Relaxed structures from a DFT study of Ge on Se's site in CdSe (P63mc)

They can include metastable forms and reference structures, such as a clean host or a free molecule. Learned potentials proposed many of the starting structures, and made any amorphous part.

A periodic cell (Cd48GeSe47, charge +4), relaxed in r2SCAN+rVV10:
96
Lattice="0 0 14.0861 12.9489 7.476 0 0 14.9521 0" pbc="T T T"
Cd 6.368 6.136 0.001
Cd 6.482 13.688 0.05
Ge 10.659 11.234 0.755
Se 8.662 10.025 2.496
Se 10.748 13.628 2.511
Se 4.35 2.547 2.584
Se 2.207 6.211 2.586
Se 6.521 6.24 2.619
Se 0.009 9.926 2.616
Se 4.324 10.004 2.573
Se 2.115 13.673 2.584
Se 8.633 17.42 2.576
Se 10.838 21.148 2.592
Se 6.455 13.726 2.654
Cd 2.215 8.726 3.466
Cd 6.401 8.714 3.488
Cd 4.292 12.46 3.507
Cd 6.489 16.23 3.513
Cd 10.77 16.219 3.482
Cd 8.665 19.883 3.475
Cd 4.375 5.018 3.555
Cd 0.004 12.389 3.568
Cd 8.543 12.494 3.607
Cd 2.645 15.929 3.693
Cd 0.021 5.598 3.769
Cd 10.256 8.393 3.776
Se 8.635 5.025 6.101
Se 2.145 8.712 6.094
Se 6.475 8.772 6.106
Se 4.328 12.506 6.131
Se 6.478 16.177 6.135
Se 10.778 16.208 6.105
Se 2.147 1.29 6.204
Se 4.3 5.012 6.159
Se 8.643 12.46 6.196
Se 12.942 19.965 6.174
Se 10.767 8.742 6.265
Se 12.922 12.506 6.269
Cd 4.271 10.007 6.946
Cd 4.373 2.528 6.999
Cd 6.476 6.268 6.955
Cd 0.008 9.979 6.964
Cd 2.164 13.706 7.003
Cd 8.611 17.485 6.959
Cd 2.192 6.277 7.085
Cd 8.579 9.993 7.102
Cd 12.946 9.998 7.09
Cd 6.482 13.709 7.075
Cd 10.733 13.779 7.088
Cd 10.775 21.146 7.078
Se 6.47 6.203 9.59
Se 0.014 9.974 9.595
Se 4.266 9.985 9.585
Se 2.165 13.648 9.627
Se 4.37 17.462 9.627
Se 8.597 17.482 9.595
Se 2.176 6.241 9.711
Se 8.569 9.964 9.739
Se 6.517 13.68 9.723
Se 10.745 13.75 9.728
Se 10.79 21.169 9.71
Se 0.018 2.491 9.807
Cd 6.363 8.673 10.4
Cd 2.309 16.11 10.425
Cd 10.77 16.295 10.403
Cd 4.343 4.981 10.516
Cd 8.602 4.986 10.513
Cd 10.713 8.693 10.487
Cd 2.147 8.752 10.517
Cd 0.009 12.43 10.504
Cd 4.329 12.442 10.503
Cd 12.931 12.563 10.484
Cd 6.497 16.193 10.502
Cd 8.655 12.434 10.581
Cd 0.13 2.445 12.873
Se 6.133 8.557 13.045
Se 2.299 16.111 13.106
Se 10.747 16.549 13.051
Se 4.236 4.918 13.159
Se 8.59 5.098 13.155
Se 2.035 8.69 13.158
Se 4.389 12.441 13.154
Se 0.007 12.54 13.151
Se 12.795 12.509 13.233
Se 6.532 16.126 13.153
Se 10.695 8.821 13.252
Se 8.807 12.332 13.369
Cd 8.202 9.666 13.914
Cd 10.789 14.209 13.942
Cd 2.137 6.217 14.033
Cd 4.143 9.984 14.037
Cd 2.213 13.639 14.027
Cd 4.405 17.407 14.022
Cd 8.522 17.582 14.046
Cd 10.789 21.176 14.043
Cd 0.017 10.085 14.084

A periodic cell (Cd48GeSe47, charge +4), relaxed in r2SCAN+rVV10:
96
Lattice="0 0 14.0861 12.9489 7.476 0 0 14.9521 0" pbc="T T T"
Cd 6.383 6.158 0.019
Cd 0.014 10.079 0.011
Cd 6.504 13.687 0.078
Ge 10.507 11.327 1.041
Se 8.633 10.08 2.517
Se 10.708 13.636 2.531
Se 4.33 2.554 2.602
Se 2.205 6.232 2.596
Se 6.516 6.258 2.644
Se 4.305 10.038 2.593
Se 2.1 13.693 2.607
Se 8.604 17.432 2.596
Se 12.946 17.421 2.638
Se 10.826 21.165 2.602
Se 6.421 13.745 2.689
Cd 2.202 8.743 3.486
Cd 6.327 8.713 3.537
Cd 10.753 16.287 3.521
Cd 8.663 19.897 3.498
Cd 4.361 5.023 3.572
Cd 4.261 12.484 3.561
Cd 6.464 16.247 3.558
Cd 12.94 19.893 3.588
Cd 8.481 12.549 3.714
Cd 2.631 15.942 3.731
Cd 0.013 5.608 3.766
Cd 10.232 8.41 3.777
Se 8.64 5.022 6.122
Se 2.149 8.72 6.113
Se 6.492 8.778 6.142
Se 10.776 16.191 6.132
Se 2.14 1.267 6.24
Se 4.301 4.998 6.178
Se 4.33 12.505 6.18
Se 6.464 16.184 6.178
Se 12.934 19.97 6.189
Se 10.762 8.752 6.263
Se 8.649 12.461 6.28
Se 12.924 12.491 6.259
Cd 6.471 6.26 6.971
Cd 0.004 9.984 6.974
Cd 4.28 9.998 6.986
Cd 8.613 17.485 6.981
Cd 4.348 2.518 7.054
Cd 2.187 6.274 7.081
Cd 12.944 9.988 7.114
Cd 2.161 13.686 7.072
Cd 6.477 13.719 7.121
Cd 10.769 13.765 7.142
Cd 10.772 21.167 7.093
Cd 8.594 9.985 7.173
Se 6.473 6.218 9.606
Se 0.006 9.98 9.609
Se 4.262 10.003 9.621
Se 8.588 17.485 9.617
Se 2.187 6.251 9.706
Se 2.166 13.694 9.692
Se 4.337 17.449 9.679
Se 10.795 21.172 9.719
Se 8.583 9.957 9.804
Se 12.933 9.985 9.786
Se 6.529 13.682 9.767
Se 10.77 13.761 9.775
Cd 6.354 8.681 10.432
Cd 10.763 16.314 10.44
Cd 4.348 4.985 10.521
Cd 8.606 4.995 10.521
Cd 0.015 5.068 10.509
Cd 2.135 8.754 10.528
Cd 0.015 12.436 10.518
Cd 4.327 12.464 10.529
Cd 2.22 16.171 10.495
Cd 6.485 16.202 10.525
Cd 10.744 8.683 10.55
Cd 8.676 12.44 10.598
Se 6.143 8.588 13.083
Se 10.736 16.538 13.09
Cd 0.043 2.5 13.226
Se 4.272 4.922 13.169
Se 8.582 5.081 13.167
Se 2.056 8.723 13.171
Se 0.025 12.53 13.167
Se 4.389 12.482 13.181
Se 12.883 12.569 13.222
Se 6.507 16.123 13.176
Se 2.224 16.159 13.172
Se 10.692 8.743 13.268
Se 8.808 12.36 13.436
Cd 8.269 9.665 13.85
Cd 10.873 14.166 13.899
Cd 2.197 6.25 14.032
Cd 4.15 10.028 14.049
Cd 2.21 13.668 14.044
Cd 4.382 17.405 14.038
Cd 10.791 21.133 14.04
Cd 8.501 17.57 14.057

A periodic cell (Cd48GeSe47, charge -1, atomic moments summing to 0.6 μB), relaxed in r2SCAN+rVV10:
96
Lattice="0 0 14.0861 12.9489 7.476 0 0 14.9521 0" pbc="T T T"
Cd 6.466 6.21 0.02
Cd 10.763 6.225 0.034
Cd 4.292 9.918 0.016
Cd 10.86 13.641 0.04
Cd 2.175 13.705 0.033
Cd 6.472 13.681 0.024
Cd 4.286 17.419 0.001
Cd 8.627 17.4 0.018
Cd 12.941 17.451 0.033
Cd 2.072 6.152 0.053
Cd 12.934 9.726 0.097
Ge 0.021 2.502 2.636
Se 8.476 10 2.622
Se 4.48 17.483 2.632
Se 2.08 6.226 2.697
Se 6.467 6.227 2.664
Se 10.767 6.321 2.668
Se 0.004 10.035 2.677
Se 4.271 9.972 2.661
Se 6.479 13.712 2.668
Se 10.86 13.704 2.691
Se 2.197 13.783 2.671
Se 8.687 17.462 2.661
Cd 2.225 1.432 3.413
Cd 10.765 8.95 3.381
Cd 4.265 5.013 3.5
Cd 8.656 5.012 3.524
Cd 2.125 8.716 3.539
Cd 4.313 12.464 3.535
Cd 8.672 12.481 3.495
Cd 10.83 16.201 3.541
Cd 12.947 20.041 3.494
Cd 6.395 8.699 3.564
Cd 6.57 16.186 3.567
Cd 12.934 12.303 3.72
Se 10.777 8.718 6.102
Se 2.178 16.196 6.121
Se 4.314 4.984 6.162
Se 2.159 8.729 6.196
Se 6.468 8.718 6.205
Se 0.004 12.455 6.15
Se 4.323 12.455 6.183
Se 8.637 12.461 6.157
Se 6.485 16.195 6.209
Se 10.795 16.204 6.196
Se 8.627 19.93 6.173
Se 0 5.034 6.339
Cd 4.3 2.49 7.046
Cd 10.797 6.248 6.998
Cd 12.947 9.945 6.98
Cd 8.664 9.962 7.026
Cd 2.155 13.722 7.018
Cd 6.469 6.215 7.055
Cd 2.204 6.252 7.107
Cd 0.003 9.978 7.074
Cd 4.314 9.971 7.075
Cd 6.484 13.693 7.058
Cd 10.748 13.726 7.108
Cd 8.643 17.451 7.076
Se -0.001 2.464 9.643
Se 4.334 2.502 9.689
Se 6.471 6.21 9.706
Se 4.3 9.952 9.723
Se 8.611 9.976 9.674
Se 2.158 13.667 9.665
Se 6.47 13.691 9.709
Se 8.639 17.433 9.723
Se 12.947 17.438 9.724
Se 10.79 21.146 9.653
Se 2.156 6.216 9.751
Se 10.786 13.696 9.752
Cd 10.778 8.698 10.489
Cd 2.167 16.171 10.493
Cd 4.316 4.979 10.618
Cd 2.146 8.707 10.618
Cd 6.472 8.708 10.566
Cd 4.31 12.449 10.592
Cd 12.943 12.409 10.596
Cd 8.624 12.45 10.609
Cd 6.473 16.185 10.581
Cd 10.794 16.19 10.614
Cd 8.639 19.935 10.588
Cd 12.942 19.939 10.595
Se 10.729 8.667 13.122
Se 2.194 16.144 13.123
Se 6.454 8.695 13.207
Se 12.937 12.299 13.233
Se 4.316 12.416 13.235
Se 8.645 12.456 13.249
Se 6.466 16.171 13.222
Se 8.618 19.897 13.23
Se 12.944 19.942 13.237
Se 4.288 4.979 13.256
Se 2.123 8.665 13.26
Se 10.801 16.153 13.258
Cd 8.629 9.941 14.074

A periodic cell (Cd24GeSe23, charge +3, atomic moments summing to 0.5 μB), relaxed in r2SCAN+rVV10:
48
Lattice="8.6326 0 -7.0431 -4.3163 7.476 -7.0431 4.3163 7.476 7.0431" pbc="T T T"
Ge 4.363 8.105 -11.794
Cd 4.37 4.886 -10.385
Cd 1.614 8.615 -10.241
Se 4.307 5.035 -7.818
Se 2.135 8.711 -7.766
Se 6.533 8.709 -7.781
Cd 4.334 9.969 -7.141
Cd 6.497 6.195 -6.981
Cd 2.137 6.203 -6.936
Se 4.318 2.645 -4.455
Se -2.324 6.425 -4.497
Se 4.384 10.099 -4.497
Se 6.753 13.92 -4.48
Se 6.392 6.323 -4.368
Se 8.651 10.003 -4.385
Se 0.099 10.136 -4.406
Se 2.07 6.339 -4.319
Cd 2.125 1.417 -3.628
Cd 4.247 5.094 -3.456
Cd 6.462 8.831 -3.518
Cd 2.266 8.861 -3.538
Cd 4.181 12.479 -3.51
Cd 0.12 4.935 -3.324
Cd 8.626 5.606 -3.342
Cd -1.556 8.623 -3.216
Se 2.264 1.27 -0.98
Se 4.285 5.03 -0.85
Se 2.127 8.722 -0.912
Se 10.684 8.707 -0.948
Se 6.44 8.753 -0.896
Se 0.016 12.497 -0.851
Se 4.375 12.465 -0.92
Se 8.579 4.996 -0.843
Se -0.038 4.826 -0.716
Cd -0.005 2.221 -0.162
Cd 2.222 13.729 -0.165
Cd 2.099 6.238 -0.052
Cd 10.765 6.223 -0.114
Cd 4.273 9.964 -0.064
Cd 8.577 9.984 -0.053
Cd 4.299 2.577 0.019
Cd 6.416 6.287 -0.012
Cd 0.067 10.03 0.039
Se 2.213 6.25 2.595
Se 6.509 6.381 2.621
Se 4.259 10.087 2.582
Cd 2.188 8.746 3.455
Cd 4.384 5.126 3.579

A periodic cell (Cd24GeSe23, atomic moments summing to 1.1 μB), relaxed in r2SCAN+rVV10:
48
Lattice="8.6326 0 -7.0431 -4.3163 7.476 -7.0431 4.3163 7.476 7.0431" pbc="T T T"
Cd 4.383 5.069 -10.549
Se 2.134 8.72 -8.053
Se 4.307 4.982 -7.903
Se 6.509 8.683 -7.811
Cd 2.142 6.256 -7.082
Cd -0.007 9.927 -7.069
Cd 4.286 9.888 -7.064
Cd 8.39 2.447 -7.013
Cd 6.495 6.17 -7.023
Cd -2.175 6.259 -6.993
Cd 8.648 9.981 -7.006
Cd 6.47 13.652 -7.025
Se 4.198 2.518 -4.416
Ge 8.701 2.461 -4.396
Se 2.179 6.243 -4.426
Se 6.55 6.182 -4.371
Se 0.137 9.976 -4.419
Se 4.35 9.965 -4.412
Se 8.641 10.044 -4.372
Se 6.481 13.702 -4.387
Se -2.127 6.388 -4.347
Cd 6.404 1.3 -3.714
Cd 6.511 8.708 -3.556
Cd -0.007 5.032 -3.543
Cd 4.339 5.005 -3.532
Cd 2.241 8.698 -3.484
Cd 0.065 12.446 -3.523
Cd 4.323 12.45 -3.507
Cd 2.096 1.243 -3.429
Cd 8.758 5.028 -3.432
Cd -2.077 8.937 -3.406
Se 10.642 8.634 -0.955
Se -0.014 4.925 -0.896
Se 4.304 4.955 -0.89
Se 6.416 8.693 -0.909
Se 0.011 12.459 -0.876
Se 4.285 12.465 -0.858
Se 2.054 1.292 -0.791
Se 8.605 4.938 -0.818
Se 2.144 8.689 -0.847
Cd 2.134 6.176 -0.029
Cd 6.438 6.218 0.006
Cd 4.296 9.961 0.003
Cd 8.552 9.954 -0.021
Se 2.237 6.224 2.612
Se 4.317 10.007 2.646
Se 6.506 6.265 2.651
Cd 2.153 8.73 3.454

A periodic cell (Cd24GeSe23, charge +4), relaxed in HSE06:
48
Lattice="8.6326 0 -7.0431 -4.3163 7.476 -7.0431 4.3163 7.476 7.0431" pbc="T T T"
Cd 4.351 5.112 -10.505
Se 6.407 8.758 -8.177
Se 4.264 5.002 -7.9
Se 2.133 8.689 -7.921
Cd 4.267 10.02 -7.195
Cd 2.101 6.188 -7.044
Cd 6.274 6.39 -7.008
Cd 8.393 10.007 -6.951
Ge -2.461 8.907 -4.828
Se 4.389 10.08 -4.554
Se -2.102 6.42 -4.451
Se 4.165 2.578 -4.365
Se 2.128 6.293 -4.389
Se 6.353 6.351 -4.407
Se -0.124 9.822 -4.419
Se 8.592 10.091 -4.366
Se 6.505 13.74 -4.425
Cd 0.073 4.826 -3.743
Cd 10.591 8.634 -3.552
Cd 2.426 8.8 -3.591
Cd 6.452 8.84 -3.473
Cd -0.101 12.382 -3.474
Cd 4.351 12.49 -3.508
Cd 5.969 1.052 -3.398
Cd 4.284 5.052 -3.434
Cd 8.525 5.538 -3.348
Cd -0.287 7.66 -2.561
Se -0.123 5.217 -1.024
Se 1.926 8.72 -0.963
Cd -0.201 2.606 -0.895
Se 10.593 8.736 -0.899
Se -0.098 12.449 -0.867
Se 4.28 12.403 -0.864
Se 4.308 5.039 -0.821
Se 8.564 5.06 -0.838
Se 6.347 8.717 -0.847
Se 2.056 1.317 -0.591
Cd 4.393 2.573 -0.08
Cd 2.099 13.588 -0.14
Cd 2.138 6.23 -0.038
Cd 10.759 6.27 -0.009
Cd 4.186 9.913 -0.002
Cd 8.456 10.011 0.011
Cd 6.434 6.285 0.14
Se 2.116 6.159 2.585
Se 4.207 9.83 2.696
Se 6.412 6.162 2.773
Cd 6.428 8.655 3.525

A periodic cell (Cd24GeSe23, charge +3, net moment 1 μB), relaxed in HSE06:
48
Lattice="8.6326 0 -7.0431 -4.3163 7.476 -7.0431 4.3163 7.476 7.0431" pbc="T T T"
Ge 4.282 7.766 -12.253
Cd 1.905 8.616 -10.381
Se 6.468 8.77 -7.865
Se 4.303 4.993 -7.83
Se 2.16 8.741 -7.847
Cd 4.308 10.011 -7.055
Cd 4.278 2.502 -7.008
Cd 2.165 6.256 -6.972
Cd 6.417 6.282 -7.012
Se 4.359 2.562 -4.373
Se -2.292 6.272 -4.445
Se 2.172 6.34 -4.354
Se 6.394 6.305 -4.39
Se 8.641 9.893 -4.363
Se 0.041 10.037 -4.405
Se 4.352 10.074 -4.428
Se 6.63 13.714 -4.443
Cd 2.198 1.322 -3.501
Cd 0.092 5.06 -3.495
Cd 2.224 8.835 -3.487
Cd 6.42 8.784 -3.458
Cd 0.05 12.498 -3.473
Cd 4.285 5.037 -3.444
Cd 8.619 5.583 -3.376
Cd 8.662 12.263 -3.353
Cd 4.223 12.471 -3.443
Cd -1.787 8.611 -3.337
Se 8.563 5.019 -0.867
Se -0.026 5.124 -0.861
Se 2.181 8.777 -0.857
Se 0.005 12.428 -0.854
Se 2.189 1.262 -0.823
Se 4.317 5.023 -0.832
Se 10.756 8.706 -0.814
Se 6.453 8.761 -0.832
Se 4.371 12.471 -0.84
Cd -0.012 2.582 -0.648
Cd 10.769 6.152 -0.117
Cd 2.182 13.664 -0.135
Cd 4.327 2.56 0.008
Cd 2.192 6.3 -0.018
Cd 6.432 6.299 0.057
Cd 0.034 9.958 0.051
Cd 4.314 9.984 0.08
Se 2.226 6.242 2.631
Se 6.494 6.315 2.69
Se 4.32 10.045 2.739
Cd 2.191 8.715 3.544

A periodic cell (Cd24GeSe23, charge +2), relaxed in HSE06:
48
Lattice="8.6326 0 -7.0431 -4.3163 7.476 -7.0431 4.3163 7.476 7.0431" pbc="T T T"
Cd 3.047 7.755 -11.467
Se 2.227 8.947 -8.193
Se 4.375 5.022 -7.888
Se 6.45 8.869 -7.948
Cd 2.185 6.347 -7.283
Cd 6.564 13.507 -7.229
Cd -2.113 6.263 -7.094
Cd 6.48 6.375 -7.074
Cd 4.284 10.092 -6.953
Cd 4.422 2.56 -6.932
Se 2.038 6.313 -4.605
Se 6.527 12.886 -4.631
Se 6.37 6.429 -4.455
Se 0.123 10.001 -4.505
Se -2.272 6.263 -4.44
Se 8.816 9.764 -4.389
Se 4.309 9.923 -4.359
Se 4.592 2.659 -4.259
Cd -0.034 4.99 -3.651
Cd 4.195 5.228 -3.612
Cd 2.381 1.282 -3.464
Cd 2.193 8.679 -3.458
Cd 4.153 12.404 -3.499
Ge 6.958 2.556 -3.394
Cd 8.273 4.989 -3.409
Cd -1.684 8.555 -3.408
Cd 6.544 8.856 -3.437
Cd 8.784 12.161 -3.42
Se -0.013 5.129 -0.972
Se 4.314 5.149 -0.95
Se 0.139 12.406 -0.955
Se 4.338 12.481 -0.879
Se 2.273 1.312 -0.823
Se 8.565 5.075 -0.815
Se 10.841 8.64 -0.763
Se 2.204 8.718 -0.831
Se 6.554 8.884 -0.794
Cd 0.037 2.582 -0.713
Cd 4.414 2.687 -0.103
Cd 6.44 6.389 -0.002
Cd 0.045 9.961 0.03
Cd 2.16 6.246 0.082
Cd 4.332 9.997 0.087
Se 6.456 6.321 2.64
Se 1.995 5.969 2.705
Se 4.402 9.889 2.762
Cd 4.327 4.99 3.469
Cd 2.263 8.457 3.568

A periodic cell (Cd24GeSe23, charge +1, net moment 3 μB), relaxed in HSE06:
48
Lattice="8.6326 0 -7.0431 -4.3163 7.476 -7.0431 4.3163 7.476 7.0431" pbc="T T T"
Cd 2.023 8.639 -10.505
Se 4.305 4.974 -7.917
Se 2.164 8.709 -7.897
Se 6.464 8.728 -7.902
Cd 6.449 6.221 -7.058
Cd 6.478 13.692 -7.056
Cd 2.155 6.204 -7.028
Cd 4.31 9.963 -7.012
Se 4.311 2.509 -4.402
Ge 8.63 2.484 -4.4
Se -2.164 6.212 -4.399
Se 2.153 6.235 -4.39
Se 6.457 6.234 -4.415
Se 0.016 9.992 -4.408
Se 4.315 9.973 -4.385
Se 8.627 9.959 -4.392
Se 6.485 13.69 -4.412
Cd 0.01 4.969 -3.529
Cd 4.306 4.997 -3.509
Cd 8.639 5.155 -3.469
Cd -2.012 8.646 -3.466
Cd 2.164 8.719 -3.51
Cd 6.469 8.728 -3.51
Cd 8.631 12.441 -3.51
Cd 0.03 12.47 -3.496
Cd 4.316 12.458 -3.509
Se 2.178 1.229 -0.867
Se -0.004 5.002 -0.87
Se 4.316 4.982 -0.876
Se 8.623 4.971 -0.862
Se 2.15 8.723 -0.873
Se 6.467 8.709 -0.874
Se 10.764 8.708 -0.877
Se 0 12.452 -0.865
Se 4.319 12.451 -0.872
Cd -0.006 2.486 -0.172
Cd 4.322 2.503 -0.008
Cd 2.17 6.237 -0.015
Cd 6.458 6.23 0.01
Cd 0.006 9.968 0.012
Cd 4.314 9.958 -0.007
Cd 8.609 9.965 -0.005
Cd 2.165 13.681 -0.005
Se 2.193 6.225 2.634
Se 6.489 6.233 2.649
Se 4.321 9.962 2.644
Cd 2.158 8.729 3.505
Cd 6.47 8.717 3.519

A periodic cell (Cd24GeSe23, net moment 2 μB), relaxed in HSE06:
48
Lattice="8.6326 0 -7.0431 -4.3163 7.476 -7.0431 4.3163 7.476 7.0431" pbc="T T T"
Se 6.467 8.712 -8.018
Se 4.321 4.984 -7.924
Se 2.188 8.72 -7.871
Cd 4.334 2.495 -7.054
Cd 6.479 6.243 -7.057
Cd 8.603 9.952 -7.074
Cd 2.166 6.211 -7.028
Cd 0.025 9.982 -7.032
Cd 4.364 9.982 -7.043
Se 4.309 2.535 -4.408
Ge 8.648 2.559 -4.369
Se -2.114 6.128 -4.413
Se 2.14 6.235 -4.383
Se 6.422 6.321 -4.415
Se 0.019 9.978 -4.394
Se 4.312 9.997 -4.398
Se 8.63 9.974 -4.419
Se 6.493 13.759 -4.382
Cd -2.147 8.641 -3.675
Cd 6.407 1.284 -3.451
Cd 0.036 4.931 -3.465
Cd 4.317 5.028 -3.516
Cd 8.483 4.983 -3.452
Cd 2.171 8.726 -3.509
Cd 6.47 8.778 -3.497
Cd 4.328 12.485 -3.536
Cd 8.632 12.459 -3.527
Se 2.248 1.189 -0.919
Se 4.3 4.991 -0.871
Se 2.15 8.705 -0.864
Se 6.483 8.722 -0.858
Se 10.807 8.729 -0.889
Se 4.34 12.442 -0.891
Se -0.01 12.457 -0.868
Se -0.003 4.914 -0.817
Se 8.625 5.017 -0.807
Cd 0.09 2.362 -0.013
Cd 2.134 6.214 0.035
Cd 6.448 6.231 0.027
Cd 10.797 6.252 0.013
Cd 4.313 9.959 -0.008
Cd 2.177 13.66 -0.012
Se 4.322 9.942 2.64
Se 2.084 6.202 2.679
Se 6.454 6.215 2.664
Cd 4.268 4.997 3.528
Cd 2.149 8.706 3.495
Cd 6.487 8.71 3.484

A periodic cell (Cd24GeSe23, charge -1, net moment 1 μB), relaxed in HSE06:
48
Lattice="8.6326 0 -7.0431 -4.3163 7.476 -7.0431 4.3163 7.476 7.0431" pbc="T T T"
Cd 6.27 8.588 -10.577
Cd 2.356 8.757 -10.374
Se 4.324 4.968 -7.934
Se 6.468 8.703 -7.902
Se 2.138 8.72 -7.755
Cd 4.39 2.477 -7.032
Cd 2.175 6.19 -7.02
Cd 6.477 6.219 -7.018
Cd -0.062 9.958 -6.971
Cd 4.34 9.998 -7.031
Ge 8.646 2.554 -4.461
Se -2.138 6.126 -4.454
Se 4.441 2.459 -4.385
Se 2.189 6.22 -4.381
Se 6.401 6.316 -4.381
Se 4.292 9.998 -4.373
Se 8.64 9.959 -4.413
Se 6.477 13.749 -4.364
Se -0.107 9.917 -4.334
Cd 0.03 4.953 -3.564
Cd 8.621 12.448 -3.551
Cd 4.33 4.941 -3.502
Cd 8.499 4.934 -3.54
Cd 2.114 8.736 -3.548
Cd 6.464 8.778 -3.495
Cd 4.321 12.492 -3.534
Se 2.198 1.227 -0.982
Se -0.014 5.017 -0.945
Se 2.161 8.723 -0.89
Se 10.854 8.748 -0.912
Se -0.026 12.463 -0.883
Se 4.321 12.459 -0.882
Se 4.294 4.97 -0.85
Se 8.644 5.02 -0.847
Se 6.509 8.725 -0.848
Cd 0.108 2.527 0.039
Cd 2.12 6.227 0.007
Cd 6.467 6.211 0.006
Cd 10.789 6.286 0.025
Cd -0.008 9.964 -0.023
Cd 4.324 9.964 -0.026
Cd 2.144 13.72 -0.05
Se 2.094 6.232 2.648
Se 4.356 9.936 2.613
Se 6.437 6.199 2.65
Cd 6.558 8.72 3.431
Cd 4.242 4.963 3.503
Cd 2.18 8.713 3.502

A periodic cell (Cd24GeSe23, charge -2), relaxed in HSE06:
48
Lattice="8.6326 0 -7.0431 -4.3163 7.476 -7.0431 4.3163 7.476 7.0431" pbc="T T T"
Cd 4.344 5.048 -10.572
Cd 6.365 8.802 -10.551
Se 4.327 4.977 -7.911
Se 2.098 8.702 -7.869
Se 6.494 8.681 -7.849
Cd 4.296 9.953 -7.116
Cd 2.16 6.221 -7.045
Cd 6.504 6.197 -6.978
Cd -2.181 6.263 -7.045
Cd -0.057 9.925 -6.986
Cd 8.623 9.973 -7.041
Cd 6.461 13.734 -6.984
Cd 8.617 2.511 -6.9
Se 4.284 2.472 -4.415
Ge 8.637 2.485 -4.39
Se -2.119 6.237 -4.414
Se 2.217 6.217 -4.398
Se 0.045 9.946 -4.35
Se 4.328 9.96 -4.428
Se 8.64 10.018 -4.393
Se 6.503 6.253 -4.344
Se 6.443 13.681 -4.348
Cd 0.023 5.006 -3.575
Cd 6.589 1.316 -3.541
Cd 8.687 4.844 -3.527
Cd 4.375 4.942 -3.526
Cd 2.198 8.715 -3.531
Cd 6.485 8.739 -3.544
Cd 4.301 12.43 -3.532
Se -0.015 4.988 -0.952
Se 2.134 1.243 -0.933
Se 4.297 4.952 -0.864
Se 2.152 8.708 -0.877
Se 6.464 8.712 -0.884
Se 10.782 8.708 -0.927
Se -0.022 12.468 -0.875
Se 4.297 12.452 -0.875
Se 8.633 5.01 -0.82
Cd 2.117 6.192 -0.003
Cd 6.457 6.208 0.004
Cd 8.654 9.942 -0.004
Cd 4.309 9.958 -0.013
Se 2.169 6.286 2.628
Se 4.324 9.98 2.618
Se 6.453 6.209 2.651
Cd 4.273 4.969 3.503
Cd 2.16 8.749 3.499
Cd 6.474 8.712 3.493

A periodic cell (Cd24GeSe23, charge -1, net moment 1 μB), relaxed in HSE06:
48
Lattice="8.6326 0 -7.0431 -4.3163 7.476 -7.0431 4.3163 7.476 7.0431" pbc="T T T"
Cd 4.379 5.053 -10.555
Se 2.156 8.729 -8.001
Se 4.333 4.991 -7.906
Se 6.509 8.673 -7.894
Cd 2.164 6.254 -7.075
Cd 4.331 9.937 -7.093
Cd -2.154 6.242 -7.028
Cd 6.525 6.194 -6.997
Cd 0.001 9.936 -7.045
Cd 8.624 9.971 -7.047
Cd 6.482 13.698 -7
Cd 8.476 2.331 -6.917
Se 4.226 2.532 -4.428
Ge 8.734 2.523 -4.351
Se -2.077 6.225 -4.389
Se 2.175 6.238 -4.415
Se 6.503 6.274 -4.359
Se 0.104 9.967 -4.403
Se 4.333 9.984 -4.424
Se 8.642 10.033 -4.401
Se 6.496 13.74 -4.361
Cd 6.46 1.367 -3.671
Cd -2.136 8.785 -3.551
Cd 0.041 4.966 -3.494
Cd 4.352 5.017 -3.537
Cd 2.219 8.714 -3.501
Cd 6.492 8.764 -3.543
Cd 4.328 12.468 -3.543
Cd 8.603 4.889 -3.408
Se 10.689 8.659 -0.968
Se 2.125 1.25 -0.862
Se -0.01 4.869 -0.855
Se 4.297 4.966 -0.883
Se 2.148 8.681 -0.855
Se 6.439 8.715 -0.892
Se 0.003 12.465 -0.88
Se 4.317 12.461 -0.89
Se 8.614 5.003 -0.755
Cd 2.113 6.166 0.017
Cd 6.43 6.231 0.022
Cd 4.298 9.97 -0.013
Cd 8.599 9.96 -0.026
Se 4.326 9.965 2.627
Se 2.124 6.217 2.655
Se 6.466 6.234 2.665
Cd 2.153 8.718 3.44
Cd 4.291 4.977 3.503
Cd 6.452 8.707 3.558

A periodic cell (Cd24GeSe23, charge +4), relaxed in DD-RSH-CAM:
48
Lattice="8.6326 0 -7.0431 -4.3163 7.476 -7.0431 4.3163 7.476 7.0431" pbc="T T T"
Cd 4.356 5.116 -10.507
Se 6.404 8.759 -8.193
Se 4.264 5.003 -7.9
Se 2.137 8.688 -7.922
Cd 4.272 10.017 -7.2
Cd 2.101 6.19 -7.039
Cd 6.273 6.393 -7.01
Cd 8.388 10.007 -6.952
Ge -2.471 8.914 -4.821
Se 4.398 10.085 -4.562
Se -2.098 6.435 -4.45
Se 4.165 2.579 -4.363
Se 2.119 6.302 -4.38
Se 6.353 6.35 -4.407
Se -0.133 9.811 -4.417
Se 8.594 10.094 -4.364
Se 6.509 13.741 -4.424
Cd 0.066 4.821 -3.753
Cd 10.59 8.631 -3.551
Cd 2.43 8.813 -3.597
Cd 6.453 8.841 -3.473
Cd -0.102 12.374 -3.476
Cd 4.354 12.489 -3.507
Cd 5.988 1.063 -3.405
Cd 4.28 5.055 -3.435
Cd 8.524 5.518 -3.352
Cd -0.284 7.659 -2.558
Se -0.126 5.221 -1.034
Se 1.92 8.722 -0.969
Cd -0.202 2.609 -0.898
Se 10.593 8.735 -0.896
Se -0.096 12.449 -0.868
Se 4.282 12.4 -0.861
Se 4.308 5.038 -0.821
Se 8.563 5.057 -0.838
Se 6.343 8.717 -0.845
Se 2.056 1.318 -0.58
Cd 4.396 2.572 -0.078
Cd 2.101 13.589 -0.14
Cd 2.137 6.23 -0.039
Cd 10.758 6.267 -0.008
Cd 4.18 9.91 0.001
Cd 8.456 10.012 0.012
Cd 6.434 6.284 0.143
Se 2.115 6.154 2.585
Se 4.209 9.819 2.702
Se 6.412 6.159 2.779
Cd 6.431 8.652 3.536
